Crystal record: Ba3Mg2In7 (R-3m)

The starting structure is a calculated one from the Alexandria database (agm005621701).

r2SCAN: meta-GGA DFT (our DFT code), gave the structure
PBEsol: plane-wave DFT (our DFT code), relaxed for itself
PET-OMat-S: machine-learned potential, relaxed for itself
SOGGA: plane-wave DFT (VASP), at the r2SCAN geometry

Computing times, on virtual CPUs of a shared AMD EPYC server
Method | k-points | One run
r2SCAN (our DFT code) | 6×6×6 | 2 min on 2 CPUs
r2SCAN (VASP) | 6×6×6 | not given
PBEsol (our DFT code) | 6×6×6 | 2.1 min on 1 CPU
SOGGA (VASP) | 6×6×6 | not given
r2SCAN+SOC (our DFT code) | 6×6×6 | 2.4 min on 8 CPUs
HSE06 (our DFT code) | 6×6×6 | 94 s on 16 CPUs
HSE03 (our DFT code) | 6×6×6 | 1.8 min on 16 CPUs
PET-OMat-S | n/a | under 1 s on 1 CPU
One run is the wall time to compute the 12-atom cell from scratch, at fixed geometry with those k-points, plus any analysis of its bands, orbitals and charges, which differs between methods.

SOGGA is a GGA for solids, which keeps the gradient expansion to second order. The density of states is a broadened average over interpolated bands, and can be 20% or more from the value at the Fermi level itself.

Trigonal, R-3m (No. 166, hexagonal axes), with a = 6.456 Å, c = 29.443 Å
Mg 6c (0, 0, 0.3356)
In 3b (0, 0, 1/2), 18h (0.5041, 0.0082, 0.0806)
Ba 3a (0, 0, 0), 6c (0, 0, 0.1412)

At 0 K, PBEsol finds no imaginary vibration at the zone centre.

Property | Method and value
Formation energy (eV/atom) | r2SCAN gives −0.479, PBEsol gives −0.414, PET-OMat-S gives −0.389
Volume per atom (Å³) | r2SCAN gives 29.52, PBEsol gives 28.41, PET-OMat-S gives 30.45
Bulk modulus (GPa) | PBEsol gives 39, PET-OMat-S gives 32
Density of states within 0.4 eV of E_F (states/eV per atom) | r2SCAN gives 0.43, PBEsol gives 0.47, SOGGA gives 0.48
Shear modulus (GPa) | PBEsol gives 24, PET-OMat-S gives 24
Debye temperature from elasticity (K) | PBEsol gives 215, PET-OMat-S gives 217
Highest phonon at Γ (cm⁻¹) | PBEsol gives 249, PET-OMat-S gives 231

It has no band gap in r2SCAN. It has none in HSE06 or HSE03 either.